Relaxed structures: Zr2CS

In Zr2CS, one S atom in 8 was replaced by N, P or Se. All runs used one cell of 32 atoms, in which the atoms and the lattice relaxed.

N substituting for S in Zr2CS (P63/mmc), 1 in 8, relaxed in r2SCAN (VASP):
{"group": "P-6m2", "cell": {"a": 6.826, "c": 12.041}, "sites": [["C", "2i", "2/3", "1/3", 0.2425], ["C", "6n", 0.1662, 0.3324, 0.2468], ["N", "1a", 0, 0, 0], ["S", "1d", "1/3", "2/3", 0.5], ["S", "3j", 0.0032, 0.5016, 0], ["S", "3k", 0.334, 0.167, 0.5], ["Zr", "2g", 0, 0, 0.3495], ["Zr", "2h", "1/3", "2/3", 0.148], ["Zr", "6n", 0.3172, 0.1586, 0.1408], ["Zr", "6n", 0.5011, 0.0021, 0.3475]]}

N substituting for S in Zr2CS (P63/mmc), 1 in 8, relaxed in PBEsol (Quantum ESPRESSO):
{"group": "P-6m2", "cell": {"a": 6.744, "c": 11.951}, "sites": [["C", "2i", "2/3", "1/3", 0.2421], ["C", "6n", 0.1661, 0.3322, 0.2469], ["N", "1a", 0, 0, 0], ["S", "1d", "1/3", "2/3", 0.5], ["S", "3j", 0.0032, 0.5016, 0], ["S", "3k", 0.3342, 0.1671, 0.5], ["Zr", "2g", 0, 0, 0.3504], ["Zr", "2h", "1/3", "2/3", 0.1472], ["Zr", "6n", 0.3182, 0.1591, 0.1402], ["Zr", "6n", 0.5011, 0.0022, 0.3486]]}
